Crystal record: HfMnCoPt (Pmmm)

This crystal was derived from VMnCoNi (Pmmm) by replacing Ni by Pt, then replacing V by Hf.

How was it computed?
PBEsol: plane-wave DFT (VASP), gave the structure
PET-OMat-S: machine-learned potential, relaxed for itself

Computing times, on virtual CPUs of a shared AMD EPYC server
Method | k-points | One run
PBEsol (VASP) | 11×10×11 | not given
r2SCAN (our DFT code) | 11×10×11 | 76 s on 1 CPU
PET-OMat-S | n/a | under 1 s on 1 CPU
PBEsol+DMFT (w2dynamics) | 14×12×12 | not given
One run is the wall time to compute the 4-atom cell from scratch, at fixed geometry with those k-points, plus any analysis of its bands, orbitals and charges, which differs between methods. DMFT's k-points and times are for primitive cells, which can have fewer atoms, and one run covers its bands and all the iterations of its loop.

The formation energy's elemental references include antiferromagnetic fcc Mn. The anisotropy is the energy with the spins across an axis, as a mean over such directions, less that with them along it. Here that axis is the orthorhombic axis of 3.65 Å. It is the spin-orbit part alone, with no dipolar or shape energy, for a perfectly ordered crystal at 0 K, from the magnetic force theorem on a finer k-mesh than the one listed (in the first method, 17×18×16). In tests on 17 metals, PBEsol gave the measured sign for 16, but came within a factor of two for only 10. Bulk HfMnCoPt was computed with parallel spins. At its relaxed geometry under PBEsol, the lower of two antiparallel starts ends about 45 meV per magnetic atom higher, and no other order was tried.

Where are the atoms?
The crystal is orthorhombic (Pmmm). Its primitive cell in extended XYZ format, in Å:
4
Lattice="3.8695 0 0 0 3.6538 0 0 0 4.0323" pbc="T T T"
Hf 0 0 0
Mn 1.935 0 2.016
Co 1.935 1.827 0
Pt 0 1.827 2.016

What does the calculation predict?
Property | PBEsol | PET-OMat-S
Formation energy (eV/atom) | −0.506 | −0.524
Spin moment per atom (μB) | 0.94 | n/a
Volume per atom (Å³) | 14.25 | 14.92
Magnetocrystalline anisotropy (positive for an easy axis), in meV/atom | 0.136 | n/a

It has no band gap in PBEsol, and the states at the Fermi level are mainly Mn d and Co d. In our DFT code, PBEsol gives a magnetocrystalline anisotropy (positive for an easy axis) of 0.170 meV/atom. r2SCAN in our DFT code disagrees on the spin moment per atom, giving 1.31 μB. LDA in our DFT code disagrees on the magnetocrystalline anisotropy (positive for an easy axis), giving 0.053 meV/atom. The hybrid HSE06 in our DFT code has no result, as its electronic state failed the program's own checks. Dynamical mean-field theory (PBEsol+DMFT in w2dynamics; U = 7.3 eV and J = 0.88 eV on Co d; U = 6 eV and J = 0.76 eV on Mn d) describes the paramagnet at 600 K. Such results depend on U and J. The paramagnet is a bad metal, in which d electrons of Mn scatter too strongly to form quasiparticles, so it has no mass enhancement. It has unscreened d moments of up to 3.2 μB.

What is known of its stability?
At 0 K, PBEsol finds no imaginary vibration at the zone centre.